Relaxed structures: Ba2InSbP

Hydrostatic pressure was applied to Ba2InSbP. The atoms and the lattice relaxed at each pressure.

Ba2InSbP (P21/m), unstable to distortion according to a learned potential, relaxed in PBEsol (VASP):
{"group": "P2_1/m", "cell": {"a": 8.09, "b": 4.551, "c": 9.979, "beta": 110.14}, "sites": [["Ba", "2e", 0.1525, 0.75, 0.3846], ["Ba", "2e", 0.244, 0.75, 0.9827], ["In", "2e", 0.4807, 0.25, 0.3196], ["P", "2e", 0.1603, 0.25, 0.1701], ["Sb", "2e", 0.3125, 0.25, 0.7167]]}

Ba2InSbP (P21/m), at 0.5 GPa, relaxed in r2SCAN (VASP):
{"group": "P2_1/m", "cell": {"a": 8.177, "b": 4.592, "c": 10.169, "beta": 110.39}, "sites": [["Ba", "2e", 0.1547, 0.75, 0.3845], ["Ba", "2e", 0.2417, 0.75, 0.983], ["In", "2e", 0.4846, 0.25, 0.3166], ["P", "2e", 0.1654, 0.25, 0.1729], ["Sb", "2e", 0.3118, 0.25, 0.7194]]}

Ba2InSbP (P21/m), at 0.5 GPa, relaxed in PBEsol (VASP):
{"group": "P2_1/m", "cell": {"a": 8.079, "b": 4.529, "c": 9.859, "beta": 110.17}, "sites": [["Ba", "2e", 0.1478, 0.75, 0.3853], ["Ba", "2e", 0.2461, 0.75, 0.9826], ["In", "2e", 0.4783, 0.25, 0.3243], ["P", "2e", 0.1586, 0.25, 0.1701], ["Sb", "2e", 0.315, 0.25, 0.716]]}

Ba2InSbP (P21/m), at 1 GPa, relaxed in r2SCAN (VASP):
{"group": "P2_1/m", "cell": {"a": 8.162, "b": 4.569, "c": 10.065, "beta": 110.38}, "sites": [["Ba", "2e", 0.1508, 0.75, 0.3854], ["Ba", "2e", 0.2432, 0.75, 0.9829], ["In", "2e", 0.4827, 0.25, 0.3202], ["P", "2e", 0.164, 0.25, 0.1732], ["Sb", "2e", 0.3135, 0.25, 0.719]]}

Ba2InSbP (P21/m), at 1 GPa, relaxed in PBEsol (VASP):
{"group": "P2_1/m", "cell": {"a": 8.077, "b": 4.506, "c": 9.742, "beta": 110.23}, "sites": [["Ba", "2e", 0.1427, 0.75, 0.3864], ["Ba", "2e", 0.2477, 0.75, 0.9827], ["In", "2e", 0.476, 0.25, 0.3292], ["P", "2e", 0.1573, 0.25, 0.1706], ["Sb", "2e", 0.3175, 0.25, 0.7159]]}

Ba2InSbP (P21/m), at 2 GPa, relaxed in r2SCAN (VASP):
{"group": "P2_1/m", "cell": {"a": 8.146, "b": 4.525, "c": 9.867, "beta": 110.43}, "sites": [["Ba", "2e", 0.143, 0.75, 0.387], ["Ba", "2e", 0.2461, 0.75, 0.9829], ["In", "2e", 0.4791, 0.25, 0.3278], ["P", "2e", 0.1616, 0.25, 0.1741], ["Sb", "2e", 0.3173, 0.25, 0.7185]]}

Ba2InSbP (P21/m), at 2 GPa, relaxed in PBEsol (VASP):
{"group": "P2_1/m", "cell": {"a": 8.068, "b": 4.465, "c": 9.547, "beta": 110.34}, "sites": [["Ba", "2e", 0.1348, 0.75, 0.3878], ["Ba", "2e", 0.2505, 0.75, 0.9829], ["In", "2e", 0.4727, 0.25, 0.3374], ["P", "2e", 0.1552, 0.25, 0.1712], ["Sb", "2e", 0.3215, 0.25, 0.7154]]}
